Relaxed structures: CrB2

In CrB2, one Cr atom in 8 was replaced by Cu, Sn or Sb. All runs used one cell of 24 atoms, in which the atoms and the lattice relaxed.

CrB2 (P6/mmm), spin-polarized, relaxed in optPBE-vdW (VASP) (doubtful):
{"group": "P6/mmm", "cell": {"a": 2.965, "c": 3.055}, "sites": [["B", "2d", "1/3", "2/3", 0.5], ["Cr", "1a", 0, 0, 0]]}

Sn substituting for Cr in CrB2 (P6/mmm), 1 in 8, spin-polarized, relaxed in r2SCAN (our DFT code):
{"group": "P6/mmm", "cell": {"a": 5.996, "c": 6.399}, "sites": [["B", "4h", "1/3", "2/3", 0.2534], ["B", "12o", 0.1687, 0.3374, 0.2645], ["Cr", "1b", 0, 0, 0.5], ["Cr", "3f", 0, 0.5, 0], ["Cr", "3g", 0, 0.5, 0.5], ["Sn", "1a", 0, 0, 0]]}

Sn substituting for Cr in CrB2 (P6/mmm), 1 in 8, spin-polarized, relaxed in PBEsol (VASP):
{"group": "P6/mmm", "cell": {"a": 5.949, "c": 6.239}, "sites": [["B", "4h", "1/3", "2/3", 0.2501], ["B", "12o", 0.1686, 0.3372, 0.2647], ["Cr", "1b", 0, 0, 0.5], ["Cr", "3f", 0, 0.5, 0], ["Cr", "3g", 0, 0.5, 0.5], ["Sn", "1a", 0, 0, 0]]}

Sn substituting for Cr in CrB2 (P6/mmm), 1 in 8, spin-polarized, relaxed in LDA (our DFT code) (doubtful):
{"group": "P6/mmm", "cell": {"a": 5.875, "c": 6.182}, "sites": [["B", "4h", "1/3", "2/3", 0.2491], ["B", "12o", 0.1686, 0.3372, 0.264], ["Cr", "1b", 0, 0, 0.5], ["Cr", "3f", 0, 0.5, 0], ["Cr", "3g", 0, 0.5, 0.5], ["Sn", "1a", 0, 0, 0]]}

Sn substituting for Cr in CrB2 (P6/mmm), 1 in 8, spin-polarized, relaxed in optPBE-vdW (VASP):
{"group": "P6/mmm", "cell": {"a": 5.995, "c": 6.432}, "sites": [["B", "4h", "1/3", "2/3", 0.2521], ["B", "12o", 0.1687, 0.3373, 0.2658], ["Cr", "1b", 0, 0, 0.5], ["Cr", "3f", 0, 0.5, 0], ["Cr", "3g", 0, 0.5, 0.5], ["Sn", "1a", 0, 0, 0]]}

Sn substituting for Cr in CrB2 (P6/mmm), 1 in 8, spin-polarized, relaxed in HSE06 (our DFT code):
{"group": "P6/mmm", "cell": {"a": 6.002, "c": 6.431}, "sites": [["B", "4h", "1/3", "2/3", 0.2542], ["B", "12o", 0.1688, 0.3377, 0.2637], ["Cr", "1b", 0, 0, 0.5], ["Cr", "3f", 0, 0.5, 0], ["Cr", "3g", 0, 0.5, 0.5], ["Sn", "1a", 0, 0, 0]]}

Sb substituting for Cr in CrB2 (P6/mmm), 1 in 8, spin-polarized, relaxed in r2SCAN (our DFT code):
{"group": "P6/mmm", "cell": {"a": 6.005, "c": 6.51}, "sites": [["B", "4h", "1/3", "2/3", 0.2553], ["B", "12o", 0.169, 0.3379, 0.27], ["Cr", "1b", 0, 0, 0.5], ["Cr", "3f", 0, 0.5, 0], ["Cr", "3g", 0, 0.5, 0.5], ["Sb", "1a", 0, 0, 0]]}

Sb substituting for Cr in CrB2 (P6/mmm), 1 in 8, spin-polarized, relaxed in PBEsol (VASP):
{"group": "P6/mmm", "cell": {"a": 5.972, "c": 6.265}, "sites": [["B", "4h", "1/3", "2/3", 0.2498], ["B", "12o", 0.1691, 0.3383, 0.2662], ["Cr", "1b", 0, 0, 0.5], ["Cr", "3f", 0, 0.5, 0], ["Cr", "3g", 0, 0.5, 0.5], ["Sb", "1a", 0, 0, 0]]}

Sb substituting for Cr in CrB2 (P6/mmm), 1 in 8, spin-polarized, relaxed in LDA (our DFT code) (doubtful):
{"group": "P6/mmm", "cell": {"a": 5.907, "c": 6.193}, "sites": [["B", "4h", "1/3", "2/3", 0.2488], ["B", "12o", 0.1691, 0.3382, 0.265], ["Cr", "1b", 0, 0, 0.5], ["Cr", "3f", 0, 0.5, 0], ["Cr", "3g", 0, 0.5, 0.5], ["Sb", "1a", 0, 0, 0]]}

Sb substituting for Cr in CrB2 (P6/mmm), 1 in 8, spin-polarized, relaxed in optPBE-vdW (VASP):
{"group": "P6/mmm", "cell": {"a": 6.017, "c": 6.484}, "sites": [["B", "4h", "1/3", "2/3", 0.2534], ["B", "12o", 0.1692, 0.3385, 0.2687], ["Cr", "1b", 0, 0, 0.5], ["Cr", "3f", 0, 0.5, 0], ["Cr", "3g", 0, 0.5, 0.5], ["Sb", "1a", 0, 0, 0]]}

Sb substituting for Cr in CrB2 (P6/mmm), 1 in 8, spin-polarized, relaxed in HSE06 (our DFT code):
{"group": "P6/mmm", "cell": {"a": 6.017, "c": 6.525}, "sites": [["B", "4h", "1/3", "2/3", 0.256], ["B", "12o", 0.1692, 0.3384, 0.2685], ["Cr", "1b", 0, 0, 0.5], ["Cr", "3f", 0, 0.5, 0], ["Cr", "3g", 0, 0.5, 0.5], ["Sb", "1a", 0, 0, 0]]}
